Relaxed structures: Li2AgPb

Films of Li2AgPb with (110) faces were cut to different thicknesses. Each has the bulk's composition, and bare surfaces. The in-plane lattice was held at the bulk's, and all atoms relaxed.

The (110) surface of Li2AgPb (F-43m), 4.7 Å film, relaxed in PBEsol (Quantum ESPRESSO):
8
Lattice="6.6283 0 0 0 4.6869 0 0 0 15.3438" pbc="T T F"
Pb 3.429 2.343 6.327
Li 6.438 2.343 6.351
Li 1.818 0 6.571
Ag 4.886 0 6.938
Ag 1.572 2.343 8.406
Li 5.132 2.343 8.772
Pb 0.115 0 9.017
Li 3.124 0 8.993

The (110) surface of Li2AgPb (F-43m), 7.0 Å film, relaxed in PBEsol (Quantum ESPRESSO):
12
Lattice="6.6283 0 0 0 4.6869 0 0 0 17.6876" pbc="T T F"
Li 1.814 0 6.329
Pb 3.35 2.343 6.348
Ag 4.84 0 6.747
Li 6.536 2.343 6.696
Pb 0.142 0 8.844
Li 3.202 0 8.844
Ag 1.787 2.343 8.844
Li 4.874 2.343 8.844
Ag 4.84 0 10.941
Li 6.536 2.343 10.992
Pb 3.35 2.343 11.339
Li 1.814 0 11.359

The (110) surface of Li2AgPb (F-43m), 9.4 Å film, relaxed in PBEsol (Quantum ESPRESSO):
16
Lattice="6.6283 0 0 0 4.6869 0 0 0 20.0315" pbc="T T F"
Pb 3.349 2.343 6.132
Li 6.529 2.343 6.589
Li 1.895 0 6.668
Ag 4.741 0 6.859
Ag 1.837 2.343 8.643
Li 4.804 2.343 8.681
Pb 0.062 0 8.86
Li 3.296 0 9.163
Li 6.61 2.343 10.869
Pb 3.376 2.343 11.171
Li 1.489 0 11.35
Ag 5.151 0 11.389
Ag 1.427 2.343 13.173
Li 3.215 0 13.443
Li 5.209 2.343 13.363
Pb 0.035 0 13.899
